Relaxed structures: BaO

The crystal structure of BaO was changed from P63mc to wurtzite or zinc blende. The composition was held, and the atoms and the lattice relaxed within each structure's symmetry.

BaO (P63mc), relaxed in vdW-DF3-opt1 (Quantum ESPRESSO):
{"group": "P6_3mc", "cell": {"a": 4.458, "c": 11.168}, "sites": [["Ba", "2a", 0, 0, 0.4806], ["Ba", "2b", "1/3", "2/3", 0.232], ["O", "2a", 0, 0, 0.2266], ["O", "2b", "1/3", "2/3", 0.0044]]}

BaO (P63mc), relaxed in r2SCAN+D3(BJ)-ATM (our DFT code):
{"group": "P6_3mc", "cell": {"a": 4.457, "c": 11.209}, "sites": [["Ba", "2a", 0, 0, 0.4806], ["Ba", "2b", "1/3", "2/3", 0.2312], ["O", "2a", 0, 0, 0.2272], ["O", "2b", "1/3", "2/3", 0.0046]]}

BaO (P63/mmc), relaxed in vdW-DF3-opt1 (Quantum ESPRESSO):
{"group": "P6_3/mmc", "cell": {"a": 4.523, "c": 5.553}, "sites": [["Ba", "2d", "1/3", "2/3", 0.75], ["O", "2c", "1/3", "2/3", 0.25]]}

BaO (F-43m), relaxed in vdW-DF3-opt1 (Quantum ESPRESSO):
{"group": "F-43m", "cell": {"a": 5.905}, "sites": [["Ba", "4a", 0, 0, 0], ["O", "4d", 0.25, 0.25, 0.75]]}

BaO (F-43m), relaxed in r2SCAN+D3(BJ)-ATM (our DFT code):
{"group": "F-43m", "cell": {"a": 5.907}, "sites": [["Ba", "4a", 0, 0, 0], ["O", "4d", 0.25, 0.25, 0.75]]}
